Relaxed structures from a DFT study of interstitial Cl in TiO2 (P42/mnm)

They can include metastable forms and reference structures, such as a clean host or a free molecule. Learned potentials proposed many of the starting structures, and made any amorphous part.

A periodic cell (ClO128Ti64, atomic moments summing to 0.9 μB), relaxed in r2SCAN:
193
Lattice="-9.1927 -9.1927 0 9.1927 -9.1927 0 0 -9.1927 11.8124" pbc="T T T"
O 0.899 -15.983 0.007
O -1.452 -15.147 0.004
Ti 0.118 -13.991 0.002
O -3.199 -12.4 0.002
O 1.393 -12.396 0.001
O 7.671 -10.674 0.001
O -5.99 -10.611 0.003
O -1.392 -10.593 0.002
O 3.18 -10.594 0.001
Ti 8.85 -9.337 0.004
Ti -4.43 -9.191 0.008
Ti -0.001 -9.182 0.003
Ti 4.55 -9.219 0.006
O -3.123 -7.815 0.002
O 1.401 -7.793 0.001
O 5.989 -7.806 0.002
O -5.922 -6.028 0
O -1.4 -5.987 0.002
O 3.191 -5.989 0.002
Ti -4.607 -4.634 0.004
Ti -0.025 -4.608 0.003
Ti 4.568 -4.574 0.007
O -3.234 -3.241 0.001
O 1.407 -3.241 0.004
O -0.899 -12.918 1.442
O -0.931 -17.516 1.466
Ti -2.352 -16.07 1.48
Ti 2.262 -15.983 1.504
O -3.718 -14.698 1.478
O -5.497 -12.894 1.484
O 3.677 -12.906 1.486
Ti 6.801 -11.573 1.542
Ti -6.946 -11.527 1.497
Ti -2.25 -11.538 1.468
Ti 2.271 -11.512 1.481
O -8.442 -10.265 1.53
O -3.674 -10.116 1.48
O 0.905 -10.084 1.474
O 5.47 -10.116 1.476
O -0.882 -8.286 1.485
O 3.692 -8.291 1.479
O -5.32 -8.199 1.526
Ti -2.274 -6.883 1.509
Ti 2.29 -6.894 1.478
O -3.691 -5.507 1.497
O 0.89 -5.503 1.476
O -0.917 -3.698 1.485
O 1.041 -14.459 1.666
O 1.394 -16.999 2.893
O -1.398 -15.183 2.937
O -6.017 -10.569 2.927
Ti -4.623 -9.161 2.93
Ti 0.015 -18.421 2.955
O -3.201 -16.989 2.953
O 3.188 -15.178 2.983
Ti -4.601 -13.79 2.97
Ti 4.569 -13.806 2.963
Ti -0.081 -13.709 2.981
O -7.768 -12.433 2.981
O -3.186 -12.405 2.953
O 5.964 -12.414 2.989
O 1.352 -12.3 2.998
O -1.382 -10.605 2.953
O 3.204 -10.593 2.953
O 7.73 -10.596 2.953
Ti 0.007 -9.204 2.959
Ti 4.591 -9.206 2.965
O -3.142 -7.806 2.979
O 1.402 -7.795 2.955
O -1.39 -5.989 2.967
O 3.193 -5.99 2.958
Ti 0.001 -4.595 2.961
O 0.891 -19.292 4.42
O -0.903 -17.489 4.419
O 3.691 -17.474 4.428
Ti -2.281 -16.092 4.427
O -3.7 -14.695 4.429
O 0.884 -14.686 4.439
O 5.489 -14.697 4.436
O -5.484 -12.88 4.429
O 3.688 -12.889 4.44
O 8.293 -12.882 4.421
Ti -6.869 -11.479 4.44
Ti -2.344 -11.464 4.419
Ti 2.302 -11.476 4.431
O -3.687 -10.088 4.448
O 5.484 -10.093 4.438
O -0.891 -8.291 4.439
O 3.691 -8.289 4.429
Ti -2.3 -6.898 4.447
Ti 2.307 -6.896 4.422
O 0.896 -5.507 4.43
Ti 2.271 -16.069 4.457
O -0.911 -12.859 4.484
Ti 6.925 -11.467 4.463
O 0.909 -10.068 4.45
O -1.404 -19.77 5.907
O 3.199 -19.764 5.892
Ti -4.599 -18.376 5.921
Ti -0.003 -18.369 5.912
Ti 4.598 -18.367 5.898
O -3.196 -16.985 5.897
O 1.394 -16.987 5.901
O 5.998 -16.982 5.918
O -6.006 -15.189 5.915
O -1.396 -15.187 5.897
O 3.186 -15.187 5.899
O 7.799 -15.185 5.919
Ti -9.169 -13.789 5.905
Ti -4.583 -13.788 5.915
Ti 0.011 -13.792 5.915
Ti 4.614 -13.779 5.902
O -7.783 -12.382 5.894
O -3.207 -12.39 5.903
O 1.408 -12.386 5.921
O 5.988 -12.389 5.912
O -1.404 -10.58 5.908
O 3.197 -10.576 5.926
Ti -0.008 -9.178 5.908
O 1.393 -7.795 5.913
O -0.91 -22.049 7.329
Ti 2.3 -20.667 7.386
Ti -2.345 -20.648 7.399
O -3.688 -19.281 7.368
O 0.909 -19.259 7.365
O -5.503 -17.477 7.386
O -0.891 -17.482 7.377
O 3.693 -17.479 7.386
Ti -6.934 -16.079 7.365
Ti -2.306 -16.091 7.374
Ti 2.301 -16.087 7.399
Ti 6.929 -16.095 7.392
O -8.309 -14.683 7.376
O -3.705 -14.697 7.38
O 0.895 -14.7 7.385
O 5.492 -14.694 7.386
O -5.506 -12.889 7.375
O -0.902 -12.882 7.394
O 3.709 -12.88 7.388
Ti -2.279 -11.463 7.355
Ti 2.314 -11.489 7.377
O -3.708 -10.09 7.378
O 0.89 -10.102 7.396
O -0.903 -8.296 7.393
Ti -0.097 -22.893 8.839
O 1.353 -21.492 8.818
O -3.143 -17.001 8.837
O -6.007 -15.176 8.833
O -1.392 -15.183 8.849
Ti 4.604 -13.799 8.842
O -3.23 -12.413 8.827
O 1.423 -12.434 8.839
O -3.185 -21.597 8.863
O -1.384 -19.795 8.863
O 3.205 -19.784 8.862
Ti -4.635 -18.355 8.893
Ti 0.001 -18.389 8.86
Ti 4.582 -18.401 8.857
O -7.799 -16.996 8.92
O 1.402 -16.987 8.859
O 5.994 -16.987 8.864
O 3.193 -15.182 8.859
O 7.795 -15.18 8.879
Ti -4.635 -13.803 8.855
Ti -0.004 -13.786 8.859
O -1.463 -10.596 8.861
O 3.171 -10.571 8.891
Ti 0.009 -9.256 8.874
O 1.033 -23.652 10.149
O 3.676 -22.099 10.331
Ti 2.26 -20.706 10.336
O -3.676 -19.309 10.337
O 0.904 -19.276 10.341
O 5.471 -19.309 10.34
O -0.884 -17.477 10.33
O 3.693 -17.482 10.337
O -5.321 -17.389 10.29
Ti -2.284 -16.072 10.307
Ti 2.294 -16.082 10.342
Ti 6.829 -16.079 10.337
Ti -6.942 -15.979 10.307
O -3.692 -14.698 10.318
O 0.889 -14.696 10.34
O 5.476 -14.698 10.338
O -0.917 -12.891 10.331
O 3.694 -12.891 10.333
Ti -2.405 -11.579 10.284
Ti 2.267 -11.542 10.324
O 0.747 -10.268 10.289
O -0.901 -22.108 10.376
Ti -2.262 -20.722 10.351
O 8.265 -17.517 10.352
Cl -7.277 -17.811 11.809

A periodic cell (ClO52Ti26, charge -1), relaxed in r2SCAN:
79
Lattice="9.1927 0 -2.9531 0 4.5963 -8.8593 4.5963 9.1927 0" pbc="T T T"
O 10.109 8.332 -10.356
O 8.323 10.14 -10.356
O 8.317 5.536 -10.29
Ti 6.93 6.984 -10.343
Ti 11.443 11.332 -10.295
O 10.081 12.87 -10.326
O 12.532 12.192 -9.069
Ti 4.619 4.605 -8.877
O 1.411 5.998 -8.873
O 6.009 6.009 -8.866
O 3.222 7.806 -8.918
O 7.779 7.863 -8.878
Ti 4.64 9.133 -8.861
Ti 9.129 9.259 -8.889
O 7.76 12.439 -8.875
Ti 0.044 4.634 -8.83
Ti 9.065 4.655 -8.763
O 6.049 10.609 -8.837
O 10.588 10.617 -8.812
Ti 11.551 7.155 -7.531
O 5.34 3.603 -7.394
O 7.54 4.443 -7.428
O 3.737 5.539 -7.403
Ti 7.038 6.69 -7.396
Ti 2.28 6.855 -7.426
O 5.565 8.298 -7.382
O 10.137 8.372 -7.393
O 3.7 10.006 -7.423
O 8.3 10.135 -7.382
O 12.892 10.118 -7.406
Ti 6.854 11.597 -7.407
Ti 11.573 11.717 -7.418
O 0.929 3.75 -7.335
O 8.84 6.103 -7.348
Ti 8.823 4.539 -5.981
O 3.246 7.846 -5.997
Ti 4.725 9.22 -5.972
O 3.172 3.259 -5.871
Ti 4.565 4.631 -5.894
O 1.523 6.013 -5.948
O 6.044 6 -5.914
O 7.778 7.867 -5.873
Ti 9.158 9.296 -5.919
O 6.027 10.608 -5.915
O 10.564 10.622 -5.925
Cl 10.851 5.648 -5.848
O 7.881 2.931 -5.727
O 8.261 5.494 -4.464
O 3.823 5.604 -4.471
Ti 6.889 7.011 -4.465
Ti 6.725 2.235 -4.399
Ti 2.265 2.386 -4.431
O 0.823 3.646 -4.442
O 10.02 3.618 -4.407
O 5.495 3.703 -4.434
O 5.476 8.309 -4.416
O 10.14 8.333 -4.43
O 12.836 10 -4.368
O 8.311 10.131 -4.412
Ti 11.617 7.177 -4.29
O 1.403 1.408 -2.954
O 3.189 3.246 -2.961
Ti 9.224 4.583 -2.998
O 6.038 6.011 -2.96
O 10.627 6.017 -3.034
O 3.205 7.836 -2.976
O 7.803 7.817 -2.964
Ti 4.533 9.338 -2.98
O 5.995 1.374 -2.884
O 7.78 3.21 -2.949
Ti 4.615 4.748 -2.934
Ti 9.158 9.203 -2.914
O 12.448 7.822 -2.827
O 3.692 0.908 -1.483
Ti 2.294 2.382 -1.517
O 5.504 3.702 -1.52
Ti 6.85 6.942 -1.474
O 5.488 8.301 -1.466
O 3.869 5.607 -1.419

A periodic cell (ClO52Ti26, charge -1), relaxed in r2SCAN:
79
Lattice="9.1927 0 -2.9531 0 4.5963 -8.8593 4.5963 9.1927 0" pbc="T T T"
O 10.078 8.271 -10.367
O 8.298 10.104 -10.426
O 8.307 5.491 -10.316
Ti 6.981 6.904 -10.318
Ti 11.551 11.564 -10.345
O 10.095 12.909 -10.336
O 10.534 10.676 -8.957
O 3.179 7.813 -8.866
Ti 4.597 9.19 -8.868
Ti 9.09 9.275 -8.893
O 12.367 12.377 -8.859
Ti 9.273 4.511 -8.81
Ti 0.019 4.617 -8.826
Ti 4.668 4.578 -8.835
O 1.417 5.952 -8.816
O 6.017 5.984 -8.841
O 10.616 5.983 -8.806
O 7.808 7.814 -8.832
O 6.087 10.554 -8.823
O 7.83 12.349 -8.848
O 10.267 8.558 -7.649
O 5.504 3.653 -7.374
O 3.716 5.491 -7.374
O 8.327 5.466 -7.365
Ti 2.331 6.907 -7.37
Ti 6.856 6.893 -7.361
Ti 11.412 7.027 -7.387
O 5.491 8.259 -7.362
O 3.716 10.109 -7.372
O 12.878 10.082 -7.385
Ti 6.962 11.448 -7.369
Ti 11.358 11.371 -7.424
O 5.511 12.86 -7.371
O 8.327 10.07 -7.344
O 7.682 3.113 -5.907
O 3.195 3.198 -5.854
Ti 8.909 4.419 -5.907
Ti 4.569 4.603 -5.872
O 6.076 5.939 -5.925
O 10.075 7.187 -5.913
O 3.205 7.814 -5.942
O 7.721 7.839 -5.904
Ti 9.339 8.961 -5.899
Ti 4.607 9.209 -5.911
O 6.03 10.539 -5.919
O 10.573 10.531 -5.892
O 0.795 3.503 -4.467
O 8.31 5.468 -4.469
O 3.9 5.628 -4.524
O 8.297 10.013 -4.474
Ti 2.369 2.177 -4.42
O 9.982 3.513 -4.404
O 5.488 3.677 -4.399
Ti 6.87 6.91 -4.43
Ti 11.411 7.024 -4.435
O 5.491 8.271 -4.432
O 12.886 10.077 -4.413
Ti 6.783 2.237 -4.348
O 10.258 8.544 -4.161
O 7.772 3.171 -2.96
Ti 9.278 4.582 -2.962
Cl 2.009 5.179 -2.967
O 6.029 5.974 -2.953
O 10.619 5.979 -3.027
O 3.293 7.776 -2.952
O 7.796 7.795 -2.963
O 1.429 1.323 -2.941
O 5.931 1.483 -2.854
O 3.309 2.997 -2.929
Ti 4.614 4.641 -2.912
O 12.411 7.822 -2.946
Ti 4.569 9.187 -2.939
Ti 9.093 9.249 -2.895
Ti 2.268 2.247 -1.467
O 5.511 3.718 -1.473
O 5.518 8.284 -1.457
O 3.668 0.868 -1.364
O 3.894 5.624 -1.367
Ti 6.882 6.919 -1.448

A periodic cell (ClO52Ti26, charge +1), relaxed in r2SCAN:
79
Lattice="9.1927 0 -2.9531 0 4.5963 -8.8593 4.5963 9.1927 0" pbc="T T T"
Ti 6.955 6.943 -10.379
O 8.269 10.064 -10.359
O 8.266 5.468 -10.337
O 9.976 8.227 -10.296
Ti 11.486 11.476 -10.335
O 10.131 12.867 -10.336
Ti 4.581 4.383 -8.853
Ti 9.158 4.545 -8.862
O 1.399 5.957 -8.854
O 5.838 6.076 -8.871
Cl 4.151 7.178 -8.867
O 7.804 7.752 -8.856
O 2.709 8.159 -8.85
Ti 4.668 9.486 -8.867
O 10.578 10.568 -8.881
O 6.004 10.68 -8.861
O 7.842 12.281 -8.857
O 12.395 12.353 -8.86
O 10.531 6.009 -8.831
Ti 9.19 9.216 -8.85
O 0.914 3.696 -7.372
O 5.522 3.672 -7.391
O 8.226 5.458 -7.409
Ti 6.958 6.956 -7.362
O 10.105 8.294 -7.392
O 3.74 10.12 -7.356
O 8.261 10.054 -7.365
O 12.866 10.055 -7.384
Ti 11.524 11.44 -7.375
O 3.555 5.258 -7.314
Ti 2.173 6.846 -7.31
O 5.671 8.447 -7.309
Ti 6.931 11.489 -7.308
O 3.22 7.742 -5.965
O 3.231 3.126 -5.86
O 7.768 3.163 -5.924
Ti 4.588 4.643 -5.927
Ti 9.14 4.59 -5.924
O 5.951 6.016 -5.944
O 10.576 5.978 -5.913
O 7.84 7.744 -5.896
Ti 4.638 9.122 -5.904
Ti 9.211 9.143 -5.904
O 5.985 10.629 -5.866
O 10.576 10.568 -5.913
O 9.985 3.638 -4.493
Ti 2.294 2.295 -4.427
Ti 6.833 2.277 -4.45
O 0.908 3.709 -4.429
O 5.504 3.677 -4.424
O 3.682 5.477 -4.434
O 8.262 5.459 -4.436
Ti 6.857 6.844 -4.435
Ti 2.318 6.855 -4.395
Ti 11.427 6.895 -4.418
O 5.509 8.294 -4.418
O 10.113 8.273 -4.442
O 8.278 10.059 -4.428
O 12.866 10.053 -4.419
O 1.334 1.408 -2.966
O 7.816 3.151 -2.994
O 5.977 6.034 -2.974
O 10.587 5.956 -2.958
O 7.83 7.715 -3.01
O 12.404 7.747 -2.959
O 3.191 7.772 -2.96
O 5.959 1.415 -2.927
O 3.221 3.148 -2.877
Ti 4.613 4.526 -2.947
Ti 9.168 4.584 -2.95
Ti 4.534 9.171 -2.947
Ti 9.151 9.244 -2.941
O 5.682 3.856 -1.56
Ti 6.92 6.942 -1.556
O 3.553 0.649 -1.542
Ti 2.15 2.26 -1.524
O 3.729 5.519 -1.503
O 5.515 8.297 -1.486
Ti 4.582 9.153 -0.001

A periodic cell (ClO52Ti26, charge +1), relaxed in HSE06:
79
Lattice="9.1927 0 -2.9531 0 4.5963 -8.8593 4.5963 9.1927 0" pbc="T T T"
Ti 6.96 6.855 -10.37
O 8.284 10.085 -10.377
O 10.07 12.933 -10.35
O 8.232 5.426 -10.339
O 10.164 8.423 -10.319
Ti 11.402 11.479 -10.263
Ti 4.651 4.67 -8.869
Ti 9.263 4.717 -8.871
O 5.99 6.039 -8.872
O 10.617 6.142 -8.866
O 3.238 7.848 -8.875
O 7.803 7.798 -8.9
Ti 9.233 9.116 -8.908
Ti 4.698 9.257 -8.876
O 6.031 10.635 -8.889
O 7.873 12.367 -8.921
O 10.559 10.62 -8.839
O 12.242 12.418 -8.827
O 1.344 4.182 -7.573
O 8.311 5.526 -7.456
O 5.466 3.755 -7.379
O 3.696 5.563 -7.409
Ti 6.919 6.907 -7.394
O 5.494 8.341 -7.404
O 10.089 8.344 -7.386
O 3.702 10.123 -7.376
O 8.301 10.116 -7.401
O 12.921 10.14 -7.379
Ti 7.07 11.447 -7.431
Ti 11.476 11.569 -7.395
Ti 11.487 6.892 -7.321
Ti 2.533 7.085 -7.262
O 4.992 12.388 -7.233
O 10.559 6.046 -5.957
O 3.198 3.217 -5.95
O 7.796 3.193 -5.903
Ti 9.16 4.545 -5.912
Ti 4.556 4.584 -5.888
O 6.009 6.049 -5.939
O 7.782 7.814 -5.937
Ti 9.244 9.218 -5.9
Ti 4.653 9.301 -5.929
O 6.084 10.544 -5.911
O 10.562 10.631 -5.902
O 3.255 7.877 -5.833
Ti 2.238 2.256 -4.457
O 0.884 3.727 -4.5
O 5.512 3.755 -4.462
O 10.161 3.869 -4.533
O 3.717 5.537 -4.454
O 8.274 5.503 -4.455
Ti 6.855 6.965 -4.504
O 10.056 8.31 -4.451
O 12.795 9.997 -4.452
Ti 6.882 2.245 -4.425
Ti 11.455 6.77 -4.436
O 5.498 8.334 -4.42
O 8.31 10.106 -4.437
O 3.249 3.271 -3.098
O 5.983 1.437 -2.964
O 1.448 1.486 -2.963
O 7.804 3.18 -2.975
Ti 4.73 4.688 -2.982
Ti 9.157 4.653 -3.013
O 6.017 6.044 -2.98
O 10.538 6.008 -2.958
O 12.222 7.748 -3
O 7.793 7.826 -2.968
Ti 4.533 9.213 -2.976
Ti 9.191 9.176 -3.004
O 3.19 7.798 -2.949
Ti 2.589 2.479 -1.637
O 3.714 0.966 -1.487
O 5.49 3.74 -1.502
O 3.691 5.507 -1.499
Ti 6.991 6.925 -1.506
O 5.463 8.283 -1.471
Cl 1.069 1.687 -0.094
Ti 4.456 8.896 -0.044

A periodic cell (ClO52Ti26, net moment 1 μB), relaxed in HSE06:
79
Lattice="9.1927 0 -2.9531 0 4.5963 -8.8593 4.5963 9.1927 0" pbc="T T T"
O 8.305 5.441 -10.368
Ti 6.888 6.936 -10.352
O 8.315 10.044 -10.361
Ti 11.415 11.356 -10.26
O 10.115 12.84 -10.326
O 10.227 8.508 -10.151
Ti 9.293 4.579 -8.878
Cl 1.903 5.2 -8.882
O 6.079 5.982 -8.864
O 3.317 7.755 -8.868
O 7.815 7.788 -8.875
Ti 4.593 9.175 -8.868
O 6.047 10.534 -8.858
O 7.818 12.329 -8.851
O 12.374 12.342 -8.871
Ti 4.814 4.592 -8.84
Ti 9.106 9.234 -8.814
O 10.575 10.636 -8.781
O 5.539 3.693 -7.367
O 8.323 5.495 -7.449
Ti 2.294 7.021 -7.353
O 5.537 8.287 -7.374
O 10.094 8.305 -7.383
O 3.717 10.052 -7.376
O 12.932 10.074 -7.389
Ti 6.86 11.465 -7.399
Ti 11.635 11.474 -7.386
O 3.89 5.551 -7.333
Ti 6.917 6.94 -7.342
O 8.303 10.081 -7.32
O 5.39 12.713 -7.34
Ti 9.09 4.642 -5.95
O 1.446 5.987 -6.001
O 10.57 6.04 -5.995
O 3.187 3.2 -5.914
O 7.823 3.185 -5.888
Ti 4.577 4.607 -5.946
O 6.087 5.98 -5.889
O 3.223 7.81 -5.903
O 7.83 7.763 -5.899
Ti 4.661 9.2 -5.877
Ti 9.274 9.187 -5.889
O 6.042 10.551 -5.874
O 10.631 10.581 -5.889
O 10.23 3.915 -4.632
O 0.894 3.68 -4.462
Ti 11.343 6.771 -4.47
Ti 2.332 2.301 -4.445
Ti 6.814 2.297 -4.425
O 5.509 3.674 -4.41
O 3.735 5.499 -4.435
O 8.335 5.462 -4.409
Ti 6.972 6.822 -4.434
Ti 2.351 6.967 -4.412
O 10.105 8.248 -4.446
O 5.517 8.271 -4.424
O 12.91 10.028 -4.426
O 8.331 10.079 -4.42
O 6.078 1.37 -2.967
O 10.173 2.424 -2.962
O 3.212 3.21 -2.992
O 7.782 3.221 -2.95
Ti 9.329 4.362 -2.96
Ti 4.622 4.64 -2.978
O 10.577 5.926 -2.953
O 6.045 5.953 -2.973
O 12.282 7.67 -2.962
O 3.174 7.761 -2.97
Ti 13.427 9.016 -2.967
O 1.451 1.395 -2.898
O 7.796 7.783 -2.922
Ti 4.692 9.094 -2.911
Ti 9.147 9.196 -2.916
O 3.9 0.952 -1.532
Ti 2.295 2.432 -1.533
O 5.516 3.682 -1.492
O 3.707 5.462 -1.486
Ti 6.97 6.79 -1.481
O 5.381 8.11 -1.539

A periodic cell (ClO52Ti26, charge -1), relaxed in HSE06:
79
Lattice="9.1927 0 -2.9531 0 4.5963 -8.8593 4.5963 9.1927 0" pbc="T T T"
O 10.176 8.338 -10.354
O 8.447 10.04 -10.373
Ti 11.545 11.548 -10.401
O 8.286 5.566 -10.338
Ti 6.824 7.076 -10.326
O 9.946 12.823 -10.195
O 12.381 12.456 -8.958
Ti 4.521 4.67 -8.918
Ti 9.327 4.692 -8.855
O 6 6.085 -8.906
O 10.631 6.07 -8.867
O 1.492 6.179 -8.87
O 7.826 7.836 -8.892
O 3.253 7.899 -8.925
Ti 4.498 9.619 -8.909
O 6.125 10.571 -8.906
O 10.628 10.647 -8.883
O 3.807 11.611 -8.888
Ti 9.337 9.181 -8.799
O 7.844 12.391 -8.825
Ti 2.385 7.012 -7.485
O 5.513 8.38 -7.47
O 8.347 10.122 -7.451
O 12.894 10.197 -7.497
Ti 11.433 11.651 -7.468
O 0.867 3.767 -7.408
O 5.536 3.8 -7.397
O 3.708 5.551 -7.39
O 8.311 5.552 -7.412
Ti 6.899 6.964 -7.423
O 10.146 8.336 -7.404
Ti 6.928 11.644 -7.382
O 3.634 9.997 -7.26
O 3.215 3.25 -5.953
O 7.743 7.876 -5.955
Ti 4.729 9.115 -6.005
O 7.836 3.228 -5.945
Ti 4.642 4.745 -5.933
Ti 9.225 4.75 -5.938
O 6.001 6.089 -5.944
O 10.635 6.061 -5.93
O 3.284 7.792 -5.871
Ti 9.124 9.356 -5.902
O 6.059 10.621 -5.942
O 10.623 10.669 -5.947
O 9.978 8.264 -4.628
Ti 6.926 2.431 -4.504
O 0.927 3.775 -4.488
O 5.538 3.773 -4.518
O 10.143 3.759 -4.507
O 8.344 5.517 -4.477
Ti 2.353 6.927 -4.454
O 8.273 0.937 -4.411
Ti 2.31 2.295 -4.44
O 3.746 5.544 -4.449
Ti 6.952 7.032 -4.403
Ti 11.537 7.009 -4.398
O 5.499 8.383 -4.381
O 8.337 10.119 -4.424
Ti 4.404 9.44 -3.125
O 1.363 1.547 -3.015
O 5.945 1.566 -2.977
O 3.272 3.193 -3.034
O 7.83 3.253 -2.991
Ti 4.604 4.535 -2.994
Ti 9.322 4.529 -3.043
O 6.103 6.02 -2.974
O 10.613 6.016 -3.004
O 7.913 7.75 -2.998
Ti 9.535 9.138 -2.979
O 3.211 7.889 -2.933
O 11.475 8.47 -2.943
Ti 13.3 9.07 -2.843
O 3.629 5.443 -1.69
O 3.74 0.924 -1.531
Ti 2.369 2.3 -1.462
O 5.523 3.83 -1.489
Ti 7.154 6.636 -1.539
Cl 5.758 8.504 -1.446

A periodic cell (ClO52Ti26, net moment 1 μB), relaxed in HSE06:
79
Lattice="9.1927 0 -2.9531 0 4.5963 -8.8593 4.5963 9.1927 0" pbc="T T T"
O 10.176 8.343 -10.358
O 8.433 10.037 -10.371
Ti 11.577 11.576 -10.379
O 8.321 5.609 -10.284
Ti 6.869 7.049 -10.325
O 9.949 12.847 -10.231
Ti 4.534 4.665 -8.922
O 1.381 6.142 -8.862
O 6.008 6.06 -8.902
O 10.628 6.07 -8.851
O 3.235 7.805 -8.919
O 7.819 7.841 -8.88
Ti 4.554 9.318 -8.908
O 6.048 10.587 -8.904
O 10.639 10.662 -8.909
O 12.403 12.465 -8.941
Ti 9.315 4.635 -8.834
Ti 9.336 9.19 -8.812
O 7.841 12.365 -8.842
O 5.506 8.33 -7.461
O 8.34 10.119 -7.455
O 12.883 10.192 -7.531
O 0.912 3.81 -7.397
O 5.52 3.788 -7.404
O 3.686 5.524 -7.392
O 8.327 5.55 -7.394
Ti 6.929 6.909 -7.416
Ti 2.334 6.951 -7.445
O 10.14 8.347 -7.396
O 3.69 10.031 -7.371
Ti 6.916 11.633 -7.409
Ti 11.41 11.63 -7.432
O 7.824 3.242 -5.952
O 7.751 7.864 -5.952
Ti 4.71 9.154 -6.012
O 10.619 10.67 -5.951
O 3.218 3.233 -5.949
Ti 4.64 4.728 -5.938
Ti 9.227 4.738 -5.91
O 6.005 6.059 -5.941
O 10.655 6.072 -5.91
O 3.253 7.806 -5.905
Ti 9.11 9.334 -5.916
O 6.041 10.623 -5.949
O 9.993 8.292 -4.596
O 8.294 0.968 -4.454
Ti 2.332 2.311 -4.463
Ti 6.91 2.457 -4.483
O 0.941 3.779 -4.466
O 5.513 3.758 -4.493
O 10.15 3.761 -4.489
O 8.354 5.517 -4.463
Ti 2.336 6.94 -4.465
O 3.735 5.543 -4.442
Ti 6.931 7.032 -4.4
Ti 11.539 7.04 -4.429
O 5.486 8.383 -4.418
O 8.323 10.114 -4.419
Ti 4.401 9.449 -3.144
O 5.974 1.511 -2.98
O 1.349 1.553 -3.035
O 3.244 3.197 -3.002
O 7.833 3.247 -2.989
Ti 4.554 4.577 -2.993
Ti 9.349 4.574 -3.033
O 6.073 6.004 -2.978
O 10.652 6.057 -2.999
O 7.901 7.729 -3.008
Ti 9.453 9.154 -2.984
Ti 8.868 0.082 -2.855
O 3.22 7.897 -2.948
O 11.601 8.492 -2.901
O 3.675 5.444 -1.584
O 3.712 0.914 -1.537
Ti 2.315 2.259 -1.489
O 5.524 3.774 -1.503
Ti 7.104 6.602 -1.522
Cl 5.807 8.52 -1.509
O 3.813 7.289 -0.083

A periodic cell (ClO52Ti26, charge +1), relaxed in DD-RSH-CAM:
79
Lattice="9.1927 0 -2.9531 0 4.5963 -8.8593 4.5963 9.1927 0" pbc="T T T"
Ti 6.953 6.862 -10.37
O 8.286 10.088 -10.378
O 10.066 12.933 -10.352
O 8.241 5.435 -10.34
O 10.156 8.417 -10.313
Ti 11.403 11.474 -10.263
Ti 4.654 4.665 -8.873
Ti 9.256 4.725 -8.869
O 5.994 6.038 -8.874
O 10.628 6.134 -8.867
O 3.238 7.839 -8.88
O 7.803 7.795 -8.899
Ti 9.227 9.126 -8.908
Ti 4.686 9.255 -8.872
O 6.028 10.641 -8.879
O 7.869 12.364 -8.92
O 10.558 10.612 -8.843
O 12.232 12.407 -8.828
O 1.326 4.169 -7.584
O 5.464 3.754 -7.383
O 8.312 5.523 -7.45
O 3.703 5.569 -7.408
Ti 6.915 6.909 -7.394
O 5.495 8.346 -7.405
O 10.083 8.342 -7.387
O 3.703 10.114 -7.373
O 8.303 10.117 -7.399
O 12.93 10.131 -7.377
Ti 7.071 11.444 -7.434
Ti 11.48 11.556 -7.396
Ti 11.487 6.899 -7.329
Ti 2.535 7.084 -7.263
O 4.959 12.406 -7.219
O 3.198 3.217 -5.954
O 10.572 6.045 -5.957
O 7.795 3.192 -5.908
Ti 9.162 4.549 -5.913
Ti 4.561 4.588 -5.896
O 6.012 6.05 -5.937
O 7.781 7.811 -5.935
Ti 9.24 9.219 -5.897
Ti 4.658 9.301 -5.921
O 6.082 10.559 -5.911
O 10.568 10.625 -5.901
O 3.256 7.875 -5.838
Ti 2.246 2.272 -4.462
O 0.88 3.732 -4.498
O 5.508 3.758 -4.462
O 10.151 3.864 -4.527
O 3.723 5.537 -4.455
O 8.28 5.501 -4.453
Ti 6.862 6.96 -4.498
O 10.051 8.313 -4.45
O 12.801 9.993 -4.453
Ti 6.888 2.25 -4.428
Ti 11.454 6.778 -4.439
O 5.5 8.335 -4.423
O 8.309 10.105 -4.44
O 3.256 3.272 -3.094
O 5.992 1.437 -2.968
O 1.462 1.491 -2.97
O 7.802 3.179 -2.975
Ti 4.723 4.692 -2.986
Ti 9.166 4.653 -3.009
O 6.02 6.043 -2.981
O 10.541 6.006 -2.961
O 12.229 7.741 -2.996
O 3.19 7.796 -2.95
O 7.792 7.822 -2.965
Ti 13.631 8.904 -2.987
Ti 4.544 9.204 -2.969
Ti 9.186 9.181 -3.003
Ti 2.588 2.472 -1.652
O 3.723 0.972 -1.492
O 5.489 3.751 -1.501
O 3.695 5.509 -1.497
Ti 6.981 6.918 -1.502
O 5.449 8.281 -1.464
Cl 1.073 1.682 -0.094
